Relaxed structures: BaSrZn2

One point defect at a time was put into BaSrZn2: Sr-on-Ba antisite; H interstitial. The perfect cell has 32 atoms. Its lattice was held, and the atoms relaxed.

BaSrZn2 (P4/mmm), relaxed in r2SCAN+D4+SOC:
{"group": "P4/mmm", "cell": {"a": 3.946, "c": 7.987}, "sites": [["Ba", "1a", 0, 0, 0], ["Sr", "1b", 0, 0, 0.5], ["Zn", "2h", 0.5, 0.5, 0.2686]]}

A neutral Sr-on-Ba antisite in BaSrZn2 (P4/mmm), 32-atom cell, relaxed in r2SCAN:
{"group": "I4/mmm", "cell": {"a": 11.211, "c": 16.02}, "sites": [["Ba", "2b", 0, 0, 0.5], ["Ba", "4c", 0, 0.5, 0], ["Ba", "8h", 0.2494, 0.2494, 0], ["Sr", "2a", 0, 0, 0], ["Sr", "4d", 0, 0.5, 0.25], ["Sr", "4e", 0, 0, 0.2488], ["Sr", "8f", 0.25, 0.25, 0.25], ["Zn", "16n", 0, 0.2463, 0.1319], ["Zn", "16n", 0, 0.2493, 0.366]]}

A neutral Sr-on-Ba antisite in BaSrZn2 (P4/mmm), 32-atom cell, relaxed in PBEsol:
{"group": "I4/mmm", "cell": {"a": 11.0, "c": 15.732}, "sites": [["Ba", "2b", 0, 0, 0.5], ["Ba", "4c", 0, 0.5, 0], ["Ba", "8h", 0.2496, 0.2496, 0], ["Sr", "2a", 0, 0, 0], ["Sr", "4d", 0, 0.5, 0.25], ["Sr", "4e", 0, 0, 0.249], ["Sr", "8f", 0.25, 0.25, 0.25], ["Zn", "16n", 0, 0.2469, 0.1307], ["Zn", "16n", 0, 0.2493, 0.3676]]}

A neutral Sr-on-Ba antisite in BaSrZn2 (P4/mmm), 32-atom cell, relaxed in r2SCAN+D4+SOC:
{"group": "I4/mmm", "cell": {"a": 11.16, "c": 15.974}, "sites": [["Ba", "2b", 0, 0, 0.5], ["Ba", "4c", 0, 0.5, 0], ["Ba", "8h", 0.2495, 0.2495, 0], ["Sr", "2a", 0, 0, 0], ["Sr", "4d", 0, 0.5, 0.25], ["Sr", "4e", 0, 0, 0.2488], ["Sr", "8f", 0.25, 0.25, 0.25], ["Zn", "16n", 0, 0.2463, 0.1319], ["Zn", "16n", 0, 0.2492, 0.366]]}

A neutral H interstitial in BaSrZn2 (P4/mmm), 32-atom cell, relaxed in r2SCAN:
{"group": "I4/mmm", "cell": {"a": 11.211, "c": 16.02}, "sites": [["Ba", "8i", 0, 0.2522, 0], ["Ba", "8j", 0, 0.2501, 0.5], ["H", "2b", 0, 0, 0.5], ["Sr", "16n", 0, 0.2484, 0.2499], ["Zn", "4e", 0, 0, 0.1255], ["Zn", "4e", 0, 0, 0.3706], ["Zn", "8g", 0, 0.5, 0.1399], ["Zn", "16m", 0.2493, 0.2493, 0.3659]]}

A neutral H interstitial in BaSrZn2 (P4/mmm), 32-atom cell, relaxed in PBEsol:
{"group": "I4/mmm", "cell": {"a": 11.0, "c": 15.732}, "sites": [["Ba", "8i", 0, 0.2517, 0], ["Ba", "8j", 0, 0.2494, 0.5], ["H", "2b", 0, 0, 0.5], ["Sr", "16n", 0, 0.249, 0.2498], ["Zn", "4e", 0, 0, 0.1279], ["Zn", "4e", 0, 0, 0.3696], ["Zn", "8g", 0, 0.5, 0.1356], ["Zn", "16m", 0.2495, 0.2495, 0.3673]]}

A neutral H interstitial in BaSrZn2 (P4/mmm), 32-atom cell, relaxed in r2SCAN+D4+SOC:
{"group": "I4/mmm", "cell": {"a": 11.16, "c": 15.974}, "sites": [["Ba", "8i", 0, 0.2521, 0], ["Ba", "8j", 0, 0.2502, 0.5], ["H", "2b", 0, 0, 0.5], ["Sr", "16n", 0, 0.2485, 0.2498], ["Zn", "4e", 0, 0, 0.1262], ["Zn", "4e", 0, 0, 0.3701], ["Zn", "8g", 0, 0.5, 0.139], ["Zn", "16m", 0.2493, 0.2493, 0.366]]}
